Tetragonal IrCoGe2 from first principles

IrCoGe2 was modelled from IrCoAl2 (P4/mmm; itself made from IrAl by substitution) by replacing Al by Ge.

How was it computed?
PBEsol: plane-wave DFT (VASP), gave the structure
MACE-MPA-0: machine-learned potential, relaxed for itself

Computing times, on virtual CPUs of a shared server
Method | k-points | One run
PBEsol (VASP) | 13×13×6 | not given
r2SCAN (GPAW) | 13×13×6 | 6.3 min on 2 CPUs
MACE-MPA-0 | n/a | under 1 s on 1 CPU
One run is the wall time to compute the 4-atom cell from scratch, at fixed geometry with those k-points, plus any analysis of its bands, orbitals and charges, which differs between methods.

The plasma energy is the unscreened one, from the bands' slopes on the Fermi surface, which was sampled on a fine grid of its own, and not on the k-mesh. It is not the plasmon's energy, which is shifted by transitions between bands. Among metals that have been measured, Drude fits to optical data mostly come within 10% of such values for simple and noble metals. They are up to about 40% lower for transition metals and their compounds, and lower still for strongly correlated ones. The mean over directions is a root mean square. Spin-orbit coupling can matter with Ir: in tests on metals with 5d elements, it lowered the plasma energy by 5% typically and 17% at most. Bulk IrCoGe2 was computed with parallel spins. At its relaxed geometry under PBEsol, the lower of two antiparallel starts ends within 15 meV per magnetic atom, so the true order is left open.

What does the calculation predict?
Property | Method and value
Formation energy (eV/atom) | PBEsol gives −0.057, MACE-MPA-0 gives 0.024
Spin moment per atom (μB) | PBEsol gives 0.13
Volume per atom (Å³) | PBEsol gives 13.17, MACE-MPA-0 gives 13.40
Drude plasma energy (mean over directions), in eV | PBEsol gives 6.09

It has no band gap in PBEsol, and the states at the Fermi level are mainly Co d and Ir d.

What is known of its stability?
At 0 K, PBEsol finds no imaginary vibration at the zone centre, though MACE-MPA-0 finds a vibration that is very soft or unstable.

Where are the atoms?
The crystal is tetragonal (P4/mmm). Its primitive cell in fractional coordinates:
a, b, c = 2.9, 2.9, 6.265 Å; α, β, γ = 90°, 90°, 90°
Ge 0 0 0.7312
Ge 0 0 0.2688
Co 0.5 0.5 0.5
Ir 0.5 0.5 0